Monoclinic Ba4GeTeI2 from first principles

The starting structure is a calculated one from the Alexandria database (agm004810763).

r2SCAN: meta-GGA DFT (VASP), gave the structure
HSE06: hybrid DFT (PySCF), at the r2SCAN geometry
PBEsol: plane-wave DFT (VASP), relaxed for itself
SevenNet-l3i5: machine-learned potential, relaxed for itself

Computing times, on virtual CPUs of a shared Intel Xeon server
Method | k-points | One run
r2SCAN (VASP) | 3×5×3 | not given
r2SCAN (GPAW) | 3×5×3 | 6 min on 2 CPUs
PBEsol (VASP) | 3×5×3 | not given
SCAN (GPAW) | 3×5×3 | 5.9 min on 2 CPUs
HSE06 (PySCF) | 2×3×2 | not given
HSEsol (VASP) | 2×3×2 | not given
SevenNet-l3i5 | n/a | under 1 s on 1 CPU
One run is the wall time to compute the 8-atom cell from scratch, at fixed geometry with those k-points, plus any analysis of its bands, orbitals and charges, which differs between methods.

Spin-orbit coupling is left out of the properties listed below, though the crystal holds I and Te. The formation energy's elemental references include the I2 molecule.

data_Ba4GeTeI2
_symmetry_space_group_name_H-M 'P2/m'
_symmetry_Int_Tables_number 10
_cell_length_a 8.686
_cell_length_b 4.979
_cell_length_c 8.784
_cell_angle_alpha 90
_cell_angle_beta 109.08
_cell_angle_gamma 90
loop_
_atom_site_label
_atom_site_fract_x
_atom_site_fract_y
_atom_site_fract_z
Ge1 0 0 0
Te1 0.5 0.5 0
I1 0 0.5 0.5
I2 0.5 0 0.5
Ba1 0.7598 0 0.2129
Ba2 0.2212 0.5 0.2114

Property | r2SCAN | HSE06 | PBEsol | SevenNet-l3i5
Band gap (eV) | 0.16 | 0.60 | 0.00 | n/a
Formation energy (eV/atom) | −1.660 | n/a | −1.439 | −1.429
Volume per atom (Å³) | 44.88 | n/a | 42.18 | 45.58
Bulk modulus (GPa) | 22 | n/a | 22 | 20
Shear modulus (GPa) | 12 | n/a | 12 | 9
Debye temperature from elasticity (K) | 153 | n/a | 149 | 131

The r2SCAN gap is so narrow that the bands may be crossed or inverted.

At 0 K, SevenNet-l3i5 finds it unstable, with imaginary vibration in a supercell of 64 atoms (down to 26i cm⁻¹).